Relaxed structures: SrAl4

In SrAl4, one Sr atom in 5 was replaced by Ca, Y or Zr. All runs used one cell of 25 atoms, in which the atoms and the lattice relaxed.

Ca substituting for Sr in SrAl4 (I4/mmm), 1 in 5, relaxed in PBE (GPAW):
{"group": "I4/m", "cell": {"a": 9.928, "c": 11.267}, "sites": [["Al", "4d", 0, 0.5, 0.25], ["Al", "4e", 0, 0, 0.3846], ["Al", "16i", 0.0988, 0.7021, 0.1157], ["Al", "16i", 0.1002, 0.1994, 0.2506], ["Ca", "2a", 0, 0, 0], ["Sr", "8h", 0.0997, 0.6997, 0.5]]}

Y substituting for Sr in SrAl4 (I4/mmm), 1 in 5, relaxed in PBE (GPAW):
{"group": "I4/m", "cell": {"a": 9.915, "c": 11.173}, "sites": [["Al", "4d", 0, 0.5, 0.25], ["Al", "4e", 0, 0, 0.3845], ["Al", "16i", 0.0981, 0.7031, 0.1158], ["Al", "16i", 0.0999, 0.1978, 0.2503], ["Sr", "8h", 0.1001, 0.7003, 0.5], ["Y", "2a", 0, 0, 0]]}

Zr substituting for Sr in SrAl4 (I4/mmm), 1 in 5, relaxed in PBE (GPAW):
{"group": "I4/m", "cell": {"a": 9.758, "c": 11.303}, "sites": [["Al", "4d", 0, 0.5, 0.25], ["Al", "4e", 0, 0, 0.3865], ["Al", "16i", 0.0947, 0.7084, 0.1137], ["Al", "16i", 0.1012, 0.1979, 0.2528], ["Sr", "8h", 0.0998, 0.7001, 0.5], ["Zr", "2a", 0, 0, 0]]}
